Relaxed structures: HfO2

Biaxial strain was applied to HfO2 in the (001) plane. Positive strain is tensile. The atoms and the rest of the lattice relaxed, so that the only stress is the imposed one.

HfO2 (Pbca), -1.6% biaxial strain in the (001) plane, relaxed in PBEsol (VASP):
{"group": "Pbca", "cell": {"a": 5.053, "b": 5.165, "c": 10.182}, "sites": [["Hf", "8c", 0.0403, 0.6562, 0.8619], ["O", "8c", 0.1611, 0.1756, 0.465], ["O", "8c", 0.2473, 0.0907, 0.2243]]}

HfO2 (Pbca), -0.8% biaxial strain in the (001) plane, relaxed in PBEsol (VASP):
{"group": "Pbca", "cell": {"a": 5.094, "b": 5.207, "c": 10.125}, "sites": [["Hf", "8c", 0.0412, 0.6562, 0.8617], ["O", "8c", 0.1667, 0.17, 0.4663], ["O", "8c", 0.2475, 0.0902, 0.224]]}

HfO2 (Pbca), +0.8% biaxial strain in the (001) plane, relaxed in PBEsol (VASP):
{"group": "Pbca", "cell": {"a": 5.176, "b": 5.291, "c": 10.008}, "sites": [["Hf", "8c", 0.0428, 0.6569, 0.8613], ["O", "8c", 0.1706, 0.1647, 0.4672], ["O", "8c", 0.248, 0.0883, 0.2233]]}

HfO2 (Pbca), +1.6% biaxial strain in the (001) plane, relaxed in PBEsol (VASP):
{"group": "Pbca", "cell": {"a": 5.217, "b": 5.333, "c": 9.952}, "sites": [["Hf", "8c", 0.0437, 0.6572, 0.8611], ["O", "8c", 0.1712, 0.1632, 0.4674], ["O", "8c", 0.2485, 0.0872, 0.2231]]}

HfO2 (Pbca), +1.6% biaxial strain in the (001) plane, other dimensions held, relaxed in PBEsol (VASP):
{"group": "Pbca", "cell": {"a": 5.217, "b": 5.333, "c": 10.067}, "sites": [["Hf", "8c", 0.0434, 0.6554, 0.8616], ["O", "8c", 0.1731, 0.1616, 0.4681], ["O", "8c", 0.2493, 0.0891, 0.2244]]}
